Relaxed structures: Sr5CaZn6

Films of Sr5CaZn6 were cut with (010) or (100) faces. Each has the bulk's composition, and bare surfaces. Indices refer to the conventional cell of the ordered crystal (Cmmm). On the cubic axes of the simpler crystal in which Ca and Sr aren't told apart, (010) is of the type {110} and (100) is of the type {110}. The in-plane lattice was held at the bulk's, and all atoms relaxed.

Sr5CaZn6 (Cmmm), relaxed in PBEsol (our DFT code):
{"group": "Cmmm", "cell": {"a": 5.354, "b": 16.074, "c": 7.597}, "sites": [["Ca", "2d", 0, 0, 0.5], ["Sr", "2a", 0, 0, 0], ["Sr", "4i", 0, 0.3324, 0], ["Sr", "4j", 0, 0.3337, 0.5], ["Zn", "4l", 0, 0.5, 0.2601], ["Zn", "8n", 0, 0.163, 0.2563]]}

Sr5CaZn6 (Cmmm), relaxed in r2SCAN+SOC (our DFT code):
{"group": "Cmmm", "cell": {"a": 5.44, "b": 16.319, "c": 7.709}, "sites": [["Ca", "2d", 0, 0, 0.5], ["Sr", "2a", 0, 0, 0], ["Sr", "4i", 0, 0.3322, 0], ["Sr", "4j", 0, 0.3338, 0.5], ["Zn", "4l", 0, 0.5, 0.2612], ["Zn", "8n", 0, 0.1627, 0.257]]}

Sr5CaZn6 (Cmmm), relaxed in AM05 (SIESTA):
{"group": "Cmmm", "cell": {"a": 5.311, "b": 15.949, "c": 7.541}, "sites": [["Ca", "2d", 0, 0, 0.5], ["Sr", "2a", 0, 0, 0], ["Sr", "4i", 0, 0.3323, 0], ["Sr", "4j", 0, 0.3336, 0.5], ["Zn", "4l", 0, 0.5, 0.2585], ["Zn", "8n", 0, 0.1633, 0.2546]]}

The (010) surface of Sr5CaZn6 (Cmmm), 8.0 Å film, relaxed in r2SCAN (our DFT code):
12
Lattice="7.71 0.0029 0 -0.002 5.4397 0 0 0 18.398" pbc="T T F"
Sr 3.855 0.001 6.449
Sr 0 0 6.459
Zn 1.993 2.721 6.776
Zn 5.715 2.722 6.776
Zn 2.077 0.001 9.199
Zn 5.633 0.002 9.199
Sr -0.001 2.72 9.199
Ca 3.854 2.721 9.199
Zn 1.993 2.721 11.622
Zn 5.715 2.722 11.622
Sr 0 0 11.939
Sr 3.855 0.001 11.949

The (010) surface of Sr5CaZn6 (Cmmm), 8.0 Å film, relaxed in PBEsol (our DFT code):
12
Lattice="7.5974 0.0028 0 -0.002 5.3536 0 0 0 18.398" pbc="T T F"
Sr 0 0 6.482
Sr 3.799 0.001 6.473
Zn 1.956 2.678 6.806
Zn 5.639 2.679 6.806
Zn 2.038 0.001 9.199
Zn 5.56 0.002 9.199
Sr -0.001 2.677 9.199
Ca 3.798 2.678 9.199
Zn 1.956 2.678 11.592
Zn 5.639 2.679 11.592
Sr 0 0 11.916
Sr 3.799 0.001 11.925

The (010) surface of Sr5CaZn6 (Cmmm), 8.0 Å film, relaxed in AM05 (SIESTA):
12
Lattice="7.54 0.0028 0 -0.002 5.3113 0 0 0 18.398" pbc="T T F"
Sr 0 0 6.5
Sr 3.77 0.001 6.532
Zn 1.924 2.656 6.798
Zn 5.614 2.658 6.798
Zn 1.951 0.001 9.199
Zn 5.589 0.002 9.199
Sr -0.001 2.656 9.199
Ca 3.769 2.657 9.199
Zn 1.924 2.656 11.6
Zn 5.614 2.658 11.6
Sr 0 0 11.898
Sr 3.77 0.001 11.866

The (100) surface of Sr5CaZn6 (Cmmm), 8.0 Å film, relaxed in r2SCAN (our DFT code):
36
Lattice="7.71 0 0 0 16.3203 0 0 0 18.3505" pbc="T T F"
Sr 0.004 2.725 6.419
Sr 3.859 2.684 6.415
Sr 0.004 8.16 6.394
Sr 0.004 13.595 6.419
Sr 3.859 13.637 6.415
Zn 2.011 5.483 6.636
Zn 5.707 5.483 6.636
Zn 2.011 10.837 6.636
Zn 5.707 10.837 6.636
Ca 3.859 8.16 6.687
Zn 1.983 0 6.762
Zn 5.735 0 6.762
Sr 0.004 0 9.175
Ca 3.859 0 9.175
Zn 1.986 2.599 9.175
Zn 5.732 2.599 9.175
Sr 0.004 5.374 9.175
Sr 3.859 5.386 9.175
Zn 1.888 8.16 9.175
Zn 5.83 8.16 9.175
Sr 0.004 10.946 9.175
Sr 3.859 10.934 9.175
Zn 1.986 13.721 9.175
Zn 5.732 13.721 9.175
Zn 1.983 0 11.589
Zn 5.735 0 11.589
Zn 2.011 5.483 11.714
Zn 5.707 5.483 11.714
Ca 3.859 8.16 11.664
Zn 2.011 10.837 11.714
Zn 5.707 10.837 11.714
Sr 0.004 2.725 11.931
Sr 3.859 2.684 11.935
Sr 0.004 13.595 11.931
Sr 3.859 13.637 11.935
Sr 0.004 8.16 11.957

The (100) surface of Sr5CaZn6 (Cmmm), 8.0 Å film, relaxed in PBEsol (our DFT code):
36
Lattice="7.5974 0 0 0 16.073 0 0 0 18.3505" pbc="T T F"
Sr 0.004 2.685 6.443
Sr 3.803 2.656 6.443
Sr 0.004 8.037 6.414
Sr 0.004 13.388 6.443
Sr 3.803 13.417 6.443
Zn 1.971 5.401 6.67
Zn 5.634 5.401 6.67
Ca 3.803 8.037 6.689
Zn 1.971 10.672 6.67
Zn 5.634 10.672 6.67
Zn 1.953 0 6.784
Zn 5.652 0 6.784
Sr 0.004 0 9.175
Ca 3.803 0 9.175
Zn 1.952 2.572 9.175
Zn 5.653 2.572 9.175
Sr 0.004 5.299 9.175
Sr 3.803 5.311 9.175
Zn 1.864 8.037 9.175
Zn 5.741 8.037 9.175
Sr 0.004 10.774 9.175
Sr 3.803 10.762 9.175
Zn 1.952 13.501 9.175
Zn 5.653 13.501 9.175
Zn 1.953 0 11.567
Zn 5.652 0 11.567
Zn 1.971 5.401 11.68
Zn 5.634 5.401 11.681
Ca 3.803 8.037 11.661
Zn 1.971 10.672 11.68
Zn 5.634 10.672 11.681
Sr 0.004 2.685 11.907
Sr 3.803 2.656 11.907
Sr 0.004 8.037 11.937
Sr 0.004 13.388 11.907
Sr 3.803 13.417 11.907

The (100) surface of Sr5CaZn6 (Cmmm), 8.0 Å film, relaxed in r2SCAN+SOC (our DFT code):
36
Lattice="7.7094 0 0 0 16.3189 0 0 0 18.3505" pbc="T T F"
Sr 0.004 2.725 6.42
Sr 3.859 2.683 6.415
Sr 0.004 8.159 6.392
Sr 0.004 13.594 6.42
Sr 3.859 13.636 6.415
Zn 2.011 5.483 6.637
Zn 5.706 5.483 6.637
Zn 2.011 10.836 6.637
Zn 5.706 10.836 6.637
Ca 3.859 8.159 6.689
Zn 1.982 0 6.762
Zn 5.735 0 6.762
Sr 0.004 0 9.175
Ca 3.859 0 9.175
Zn 1.987 2.598 9.175
Zn 5.731 2.598 9.175
Sr 0.004 5.374 9.175
Sr 3.859 5.384 9.175
Zn 1.885 8.159 9.175
Zn 5.833 8.159 9.175
Sr 0.004 10.945 9.175
Sr 3.859 10.934 9.175
Zn 1.987 13.721 9.175
Zn 5.731 13.721 9.175
Zn 1.982 0 11.588
Zn 5.735 0 11.588
Zn 2.011 5.483 11.714
Zn 5.706 5.483 11.714
Ca 3.859 8.159 11.662
Zn 2.011 10.836 11.714
Zn 5.706 10.836 11.714
Sr 0.004 2.725 11.93
Sr 3.859 2.683 11.935
Sr 0.004 13.594 11.93
Sr 3.859 13.636 11.935
Sr 0.004 8.159 11.958

The (100) surface of Sr5CaZn6 (Cmmm), 8.0 Å film, relaxed in AM05 (SIESTA):
36
Lattice="7.54 0 0 0 15.949 0 0 0 18.3505" pbc="T T F"
Sr 0.004 7.974 6.433
Sr 3.774 2.61 6.484
Sr 0.004 2.702 6.468
Sr 0.004 13.247 6.468
Sr 3.774 13.339 6.484
Zn 1.97 5.357 6.664
Zn 5.578 5.357 6.664
Ca 3.774 7.974 6.722
Zn 1.97 10.592 6.664
Zn 5.578 10.592 6.664
Zn 1.883 0 6.779
Zn 5.665 0 6.779
Sr 0.004 0 9.175
Ca 3.774 0 9.175
Zn 1.919 2.566 9.175
Zn 5.628 2.566 9.175
Sr 0.004 5.268 9.175
Sr 3.774 5.259 9.175
Zn 1.836 7.974 9.175
Zn 5.712 7.974 9.175
Sr 0.004 10.681 9.175
Sr 3.774 10.69 9.175
Zn 1.919 13.383 9.175
Zn 5.628 13.383 9.175
Zn 1.883 0 11.571
Zn 5.665 0 11.571
Ca 3.774 7.974 11.628
Zn 1.97 5.357 11.687
Zn 5.578 5.357 11.687
Zn 1.97 10.592 11.687
Zn 5.578 10.592 11.687
Sr 3.774 2.61 11.867
Sr 0.004 2.702 11.882
Sr 0.004 7.974 11.918
Sr 0.004 13.247 11.882
Sr 3.774 13.339 11.867
